Relaxed structures: Ge3Si13

In Ge3Si13, one Ge atom in 6 (site 3 of 3) was replaced by C, As or Sb. All runs used one cell of 32 atoms, in which the atoms and the lattice relaxed.

Ge3Si13 (R3m), relaxed in r2SCAN (VASP):
{"group": "R3m", "cell": {"a": 7.753, "c": 18.955}, "sites": [["Ge", "3a", 0, 0, 0.1235], ["Ge", "3a", 0, 0, 0.2514], ["Ge", "3a", 0, 0, 0.625], ["Si", "3a", 0, 0, 0.7514], ["Si", "9b", 0.0036, 0.5018, 0.6254], ["Si", "9b", 0.1667, 0.3335, 0.4583], ["Si", "9b", 0.1684, 0.3367, 0.583], ["Si", "9b", 0.1684, 0.3368, 0.0829]]}

Ge3Si13 (R3m), relaxed in PBE (VASP):
{"group": "R3m", "cell": {"a": 7.805, "c": 19.078}, "sites": [["Ge", "3a", 0, 0, 0.1233], ["Ge", "3a", 0, 0, 0.2517], ["Ge", "3a", 0, 0, 0.625], ["Si", "3a", 0, 0, 0.7516], ["Si", "9b", 0.0041, 0.5021, 0.6254], ["Si", "9b", 0.1667, 0.3334, 0.4583], ["Si", "9b", 0.1686, 0.3372, 0.0829], ["Si", "9b", 0.1686, 0.3372, 0.5829]]}

C substituting for Ge (site 3 of 3) in Ge3Si13 (R3m), 1 in 6, relaxed in r2SCAN (VASP):
{"group": "R3m", "cell": {"a": 7.653, "c": 37.433}, "sites": [["C", "3a", 0, 0, 0.9385], ["Ge", "3a", 0, 0, 0.1879], ["Ge", "3a", 0, 0, 0.3704], ["Ge", "3a", 0, 0, 0.4375], ["Ge", "3a", 0, 0, 0.6871], ["Ge", "3a", 0, 0, 0.8825], ["Si", "3a", 0, 0, 0.1247], ["Si", "3a", 0, 0, 0.6238], ["Si", "9b", 0, 0.5, 0.4377], ["Si", "9b", 0, 0.5, 0.9377], ["Si", "9b", 0.0124, 0.5062, 0.6853], ["Si", "9b", 0.0394, 0.5197, 0.6224], ["Si", "9b", 0.1676, 0.3353, 0.5225], ["Si", "9b", 0.1682, 0.3364, 0.7086], ["Si", "9b", 0.1688, 0.3377, 0.2089], ["Si", "9b", 0.1697, 0.3395, 0.4594]]}

C substituting for Ge (site 3 of 3) in Ge3Si13 (R3m), 1 in 6, relaxed in PBE (VASP):
{"group": "R3m", "cell": {"a": 7.703, "c": 37.665}, "sites": [["C", "3a", 0, 0, 0.9386], ["Ge", "3a", 0, 0, 0.188], ["Ge", "3a", 0, 0, 0.3702], ["Ge", "3a", 0, 0, 0.4376], ["Ge", "3a", 0, 0, 0.6871], ["Ge", "3a", 0, 0, 0.8826], ["Si", "3a", 0, 0, 0.1246], ["Si", "3a", 0, 0, 0.6236], ["Si", "9b", 0.0002, 0.5001, 0.9378], ["Si", "9b", 0.0132, 0.5066, 0.6852], ["Si", "9b", 0.0401, 0.52, 0.6223], ["Si", "9b", 0.1667, 0.3333, 0.7711], ["Si", "9b", 0.1675, 0.3349, 0.5225], ["Si", "9b", 0.1684, 0.3368, 0.7087], ["Si", "9b", 0.1691, 0.3382, 0.2089], ["Si", "9b", 0.17, 0.34, 0.4594]]}

As substituting for Ge (site 3 of 3) in Ge3Si13 (R3m), 1 in 6, relaxed in r2SCAN (VASP):
{"group": "R3m", "cell": {"a": 7.752, "c": 37.837}, "sites": [["As", "3a", 0, 0, 0.0615], ["Ge", "3a", 0, 0, 0.127], ["Ge", "3a", 0, 0, 0.3124], ["Ge", "3a", 0, 0, 0.5615], ["Ge", "3a", 0, 0, 0.6261], ["Ge", "3a", 0, 0, 0.8126], ["Si", "3a", 0, 0, 0.3756], ["Si", "3a", 0, 0, 0.8758], ["Si", "9b", 0.0001, 0.5001, 0.5623], ["Si", "9b", 0.0021, 0.5011, 0.0629], ["Si", "9b", 0.003, 0.5015, 0.125], ["Si", "9b", 0.0032, 0.5016, 0.6247], ["Si", "9b", 0.0044, 0.5022, 0.8748], ["Si", "9b", 0.0106, 0.5053, 0.3744], ["Si", "9b", 0.1693, 0.3387, 0.6458], ["Si", "9b", 0.1697, 0.3395, 0.1459]]}

As substituting for Ge (site 3 of 3) in Ge3Si13 (R3m), 1 in 6, relaxed in PBE (VASP):
{"group": "R3m", "cell": {"a": 7.806, "c": 38.09}, "sites": [["As", "3a", 0, 0, 0.0614], ["Ge", "3a", 0, 0, 0.1271], ["Ge", "3a", 0, 0, 0.3124], ["Ge", "3a", 0, 0, 0.5614], ["Ge", "3a", 0, 0, 0.6263], ["Ge", "3a", 0, 0, 0.8127], ["Si", "3a", 0, 0, 0.3757], ["Si", "3a", 0, 0, 0.876], ["Si", "9b", 0.0001, 0.5001, 0.5623], ["Si", "9b", 0.0022, 0.5011, 0.0629], ["Si", "9b", 0.0035, 0.5017, 0.125], ["Si", "9b", 0.0038, 0.5019, 0.6246], ["Si", "9b", 0.0049, 0.5025, 0.8747], ["Si", "9b", 0.0112, 0.5056, 0.3744], ["Si", "9b", 0.1697, 0.3394, 0.6458], ["Si", "9b", 0.1701, 0.3402, 0.1459]]}

Sb substituting for Ge (site 3 of 3) in Ge3Si13 (R3m), 1 in 6, relaxed in r2SCAN (VASP):
{"group": "R3m", "cell": {"a": 7.792, "c": 37.971}, "sites": [["Ge", "3a", 0, 0, 0.1307], ["Ge", "3a", 0, 0, 0.312], ["Ge", "3a", 0, 0, 0.5614], ["Ge", "3a", 0, 0, 0.6252], ["Ge", "3a", 0, 0, 0.8127], ["Sb", "3a", 0, 0, 0.062], ["Si", "3a", 0, 0, 0.3752], ["Si", "3a", 0, 0, 0.876], ["Si", "9b", 0, 0.5, 0.5623], ["Si", "9b", 0.0027, 0.5013, 0.0628], ["Si", "9b", 0.0029, 0.5014, 0.1251], ["Si", "9b", 0.0033, 0.5016, 0.8752], ["Si", "9b", 0.0033, 0.5017, 0.6246], ["Si", "9b", 0.0246, 0.5123, 0.3732], ["Si", "9b", 0.1684, 0.3368, 0.6449], ["Si", "9b", 0.1712, 0.3424, 0.1467]]}

Sb substituting for Ge (site 3 of 3) in Ge3Si13 (R3m), 1 in 6, relaxed in PBE (VASP):
{"group": "R3m", "cell": {"a": 7.845, "c": 38.229}, "sites": [["Ge", "3a", 0, 0, 0.1309], ["Ge", "3a", 0, 0, 0.312], ["Ge", "3a", 0, 0, 0.5613], ["Ge", "3a", 0, 0, 0.6253], ["Ge", "3a", 0, 0, 0.8128], ["Sb", "3a", 0, 0, 0.0619], ["Si", "3a", 0, 0, 0.3753], ["Si", "3a", 0, 0, 0.8762], ["Si", "9b", 0, 0.5, 0.5623], ["Si", "9b", 0.0028, 0.5014, 0.0629], ["Si", "9b", 0.0033, 0.5017, 0.1251], ["Si", "9b", 0.0038, 0.5019, 0.8752], ["Si", "9b", 0.0039, 0.502, 0.6246], ["Si", "9b", 0.0253, 0.5127, 0.3731], ["Si", "9b", 0.1687, 0.3374, 0.6449], ["Si", "9b", 0.1716, 0.3432, 0.1467]]}
